Relaxed structures: AgP2

Films of AgP2 were cut with (001) or (100) faces. Each has the bulk's composition, and bare surfaces. The in-plane lattice was held at the bulk's, and all atoms relaxed.

The (100) surface of AgP2 (P21/c), 11.3 Å film, relaxed in PBEsol (GPAW):
24
Lattice="7.768 0 0 0 5.0243 0 0 0 22.6708" pbc="T T F"
Ag 4.911 2.653 6.798
Ag 1.027 4.884 6.798
P 3.005 1.175 7.186
P 6.889 1.337 7.186
P 0.331 2.964 8.018
P 4.215 4.572 8.018
P 5.974 0.504 9.026
P 2.09 2.008 9.026
P 3.313 3.669 9.811
P 7.197 3.867 9.811
Ag 1.335 0.227 10.545
Ag 5.219 2.285 10.545
Ag 7.47 2.739 12.126
Ag 3.586 4.797 12.126
P 5.492 1.157 12.86
P 1.608 1.355 12.86
P 2.832 3.016 13.645
P 6.716 4.521 13.645
P 0.707 0.452 14.653
P 4.591 2.06 14.653
P 5.8 3.687 15.484
P 1.916 3.849 15.484
Ag 3.894 0.14 15.873
Ag 0.01 2.372 15.873
